Relaxed structures: In2PAs

In In2PAs, one As atom in 8 was replaced by Ge, Se or Sb. All runs used one cell of 32 atoms, in which the atoms and the lattice relaxed.

In2PAs (P4/mmm), relaxed in r2SCAN:
{"group": "P4/mmm", "cell": {"a": 3.952, "c": 5.59}, "sites": [["As", "1b", 0, 0, 0.5], ["In", "1a", 0, 0, 0], ["In", "1d", 0.5, 0.5, 0.5], ["P", "1c", 0.5, 0.5, 0]]}

In2PAs (P4/mmm), relaxed in HSE06:
{"group": "P4/mmm", "cell": {"a": 3.942, "c": 5.576}, "sites": [["As", "1b", 0, 0, 0.5], ["In", "1a", 0, 0, 0], ["In", "1d", 0.5, 0.5, 0.5], ["P", "1c", 0.5, 0.5, 0]]}

In2PAs (P4/mmm), relaxed in HSEsol:
{"group": "P4/mmm", "cell": {"a": 3.905, "c": 5.525}, "sites": [["As", "1b", 0, 0, 0.5], ["In", "1a", 0, 0, 0], ["In", "1d", 0.5, 0.5, 0.5], ["P", "1c", 0.5, 0.5, 0]]}

Ge substituting for As in In2PAs (P4/mmm), 1 in 8, relaxed in r2SCAN:
{"group": "I4/mmm", "cell": {"a": 11.182, "c": 11.206}, "sites": [["As", "2a", 0, 0, 0], ["As", "4c", 0, 0.5, 0], ["As", "8h", 0.248, 0.248, 0.5], ["Ge", "2b", 0, 0, 0.5], ["In", "4d", 0, 0.5, 0.25], ["In", "4e", 0, 0, 0.2481], ["In", "8f", 0.25, 0.25, 0.25], ["In", "8i", 0, 0.2498, 0], ["In", "8j", 0, 0.2533, 0.5], ["P", "16n", 0, 0.2505, 0.2467]]}

Ge substituting for As in In2PAs (P4/mmm), 1 in 8, relaxed in PBEsol:
{"group": "I4/mmm", "cell": {"a": 11.118, "c": 11.136}, "sites": [["As", "2a", 0, 0, 0], ["As", "4c", 0, 0.5, 0], ["As", "8h", 0.2491, 0.2491, 0.5], ["Ge", "2b", 0, 0, 0.5], ["In", "4d", 0, 0.5, 0.25], ["In", "4e", 0, 0, 0.2476], ["In", "8f", 0.25, 0.25, 0.25], ["In", "8i", 0, 0.25, 0], ["In", "8j", 0, 0.2532, 0.5], ["P", "16n", 0, 0.2503, 0.2485]]}

Ge substituting for As in In2PAs (P4/mmm), 1 in 8, relaxed in HSE06:
{"group": "I4/mmm", "cell": {"a": 11.162, "c": 11.201}, "sites": [["As", "2a", 0, 0, 0], ["As", "4c", 0, 0.5, 0], ["As", "8h", 0.2432, 0.2432, 0.5], ["Ge", "2b", 0, 0, 0.5], ["In", "4d", 0, 0.5, 0.25], ["In", "4e", 0, 0, 0.2492], ["In", "8f", 0.25, 0.25, 0.25], ["In", "8i", 0, 0.2492, 0], ["In", "8j", 0, 0.2554, 0.5], ["P", "16n", 0, 0.2507, 0.2419]]}

Ge substituting for As in In2PAs (P4/mmm), 1 in 8, relaxed in HSEsol:
{"group": "I4/mmm", "cell": {"a": 11.054, "c": 11.085}, "sites": [["As", "2a", 0, 0, 0], ["As", "4c", 0, 0.5, 0], ["As", "8h", 0.2452, 0.2452, 0.5], ["Ge", "2b", 0, 0, 0.5], ["In", "4d", 0, 0.5, 0.25], ["In", "4e", 0, 0, 0.2488], ["In", "8f", 0.25, 0.25, 0.25], ["In", "8i", 0, 0.2494, 0], ["In", "8j", 0, 0.2547, 0.5], ["P", "16n", 0, 0.2505, 0.2441]]}

Se substituting for As in In2PAs (P4/mmm), 1 in 8, relaxed in r2SCAN:
{"group": "I4/mmm", "cell": {"a": 11.193, "c": 11.208}, "sites": [["As", "2a", 0, 0, 0], ["As", "4c", 0, 0.5, 0], ["As", "8h", 0.246, 0.246, 0], ["In", "4d", 0, 0.5, 0.25], ["In", "4e", 0, 0, 0.2464], ["In", "8f", 0.25, 0.25, 0.25], ["In", "8i", 0, 0.2499, 0], ["In", "8j", 0, 0.2532, 0.5], ["P", "16n", 0, 0.2478, 0.2585], ["Se", "2b", 0, 0, 0.5]]}

Se substituting for As in In2PAs (P4/mmm), 1 in 8, relaxed in PBEsol:
{"group": "I4/mmm", "cell": {"a": 11.124, "c": 11.143}, "sites": [["As", "2a", 0, 0, 0], ["As", "4c", 0, 0.5, 0], ["As", "8h", 0.2487, 0.2487, 0], ["In", "4d", 0, 0.5, 0.25], ["In", "4e", 0, 0, 0.2471], ["In", "8f", 0.25, 0.25, 0.25], ["In", "8i", 0, 0.25, 0], ["In", "8j", 0, 0.2526, 0.5], ["P", "16n", 0, 0.2481, 0.2551], ["Se", "2b", 0, 0, 0.5]]}

Se substituting for As in In2PAs (P4/mmm), 1 in 8, relaxed in HSE06:
{"group": "I4/mmm", "cell": {"a": 11.174, "c": 11.195}, "sites": [["As", "2a", 0, 0, 0], ["As", "4c", 0, 0.5, 0], ["As", "8h", 0.2435, 0.2435, 0], ["In", "4d", 0, 0.5, 0.25], ["In", "4e", 0, 0, 0.2462], ["In", "8f", 0.25, 0.25, 0.25], ["In", "8i", 0, 0.2498, 0], ["In", "8j", 0, 0.2528, 0.5], ["P", "16n", 0, 0.2475, 0.2617], ["Se", "2b", 0, 0, 0.5]]}

Se substituting for As in In2PAs (P4/mmm), 1 in 8, relaxed in HSEsol:
{"group": "I4/mmm", "cell": {"a": 11.065, "c": 11.081}, "sites": [["As", "2a", 0, 0, 0], ["As", "4c", 0, 0.5, 0], ["As", "8h", 0.2448, 0.2448, 0], ["In", "4d", 0, 0.5, 0.25], ["In", "4e", 0, 0, 0.2461], ["In", "8f", 0.25, 0.25, 0.25], ["In", "8i", 0, 0.2499, 0], ["In", "8j", 0, 0.2528, 0.5], ["P", "16n", 0, 0.2477, 0.26], ["Se", "2b", 0, 0, 0.5]]}

Sb substituting for As in In2PAs (P4/mmm), 1 in 8, relaxed in r2SCAN:
{"group": "I4/mmm", "cell": {"a": 11.234, "c": 11.258}, "sites": [["As", "2a", 0, 0, 0], ["As", "4c", 0, 0.5, 0], ["As", "8h", 0.2475, 0.2475, 0.5], ["In", "4d", 0, 0.5, 0.25], ["In", "4e", 0, 0, 0.2416], ["In", "8f", 0.25, 0.25, 0.25], ["In", "8i", 0, 0.2496, 0], ["In", "8j", 0, 0.2593, 0.5], ["P", "16n", 0, 0.251, 0.2449], ["Sb", "2b", 0, 0, 0.5]]}

Sb substituting for As in In2PAs (P4/mmm), 1 in 8, relaxed in PBEsol:
{"group": "I4/mmm", "cell": {"a": 11.174, "c": 11.173}, "sites": [["As", "2a", 0, 0, 0], ["As", "4c", 0, 0.5, 0], ["As", "8h", 0.2495, 0.2495, 0.5], ["In", "4d", 0, 0.5, 0.25], ["In", "4e", 0, 0, 0.2414], ["In", "8f", 0.25, 0.25, 0.25], ["In", "8i", 0, 0.2499, 0], ["In", "8j", 0, 0.2592, 0.5], ["P", "16n", 0, 0.2509, 0.2476], ["Sb", "2b", 0, 0, 0.5]]}

Sb substituting for As in In2PAs (P4/mmm), 1 in 8, relaxed in HSE06:
{"group": "I4/mmm", "cell": {"a": 11.207, "c": 11.247}, "sites": [["As", "2a", 0, 0, 0], ["As", "4c", 0, 0.5, 0], ["As", "8h", 0.2449, 0.2449, 0.5], ["In", "4d", 0, 0.5, 0.25], ["In", "4e", 0, 0, 0.2419], ["In", "8f", 0.25, 0.25, 0.25], ["In", "8i", 0, 0.2491, 0], ["In", "8j", 0, 0.2596, 0.5], ["P", "16n", 0, 0.251, 0.2416], ["Sb", "2b", 0, 0, 0.5]]}

Sb substituting for As in In2PAs (P4/mmm), 1 in 8, relaxed in HSEsol:
{"group": "I4/mmm", "cell": {"a": 11.106, "c": 11.108}, "sites": [["As", "2a", 0, 0, 0], ["As", "4c", 0, 0.5, 0], ["As", "8h", 0.248, 0.248, 0], ["In", "4d", 0, 0.5, 0.25], ["In", "4e", 0, 0, 0.2412], ["In", "8f", 0.25, 0.25, 0.25], ["In", "8i", 0, 0.2503, 0], ["In", "8j", 0, 0.2588, 0.5], ["P", "16n", 0, 0.251, 0.2509], ["Sb", "2b", 0, 0, 0.5]]}
